Relaxed structures: TiPBr

Sheets with different numbers of (001) layers were taken from layered TiPBr, stacked as in the bulk. Indices refer to the conventional cell of the ordered crystal (Pmmn). Each sheet stands free in vacuum, and its atoms and in-plane lattice relaxed.

A sheet of TiPBr (Pmmn), 1 layer, relaxed in PBE+D3(BJ) (VASP):
6
Lattice="3.5032 0 0 0 4.8207 0 0 0 18.4843" pbc="T T F"
Br 1.752 2.41 6.469
P 0 0 8.371
Ti 0 2.41 8.4
Ti 1.752 0 10.085
P 1.752 2.41 10.113
Br 0 0 12.015

A sheet of TiPBr (Pmmn), 2 layers, relaxed in PBE+D3(BJ) (VASP):
12
Lattice="3.5025 0 0 0 4.8248 0 0 0 26.0489" pbc="T T F"
Br 1.751 2.412 6.434
P 0 0 8.328
Ti 0 2.412 8.365
Ti 1.751 0 10.037
P 1.751 2.412 10.083
Br 0 0 11.954
Br 1.751 2.412 14.095
P 0 0 15.966
Ti 0 2.412 16.012
Ti 1.751 0 17.684
P 1.751 2.412 17.721
Br 0 0 19.615
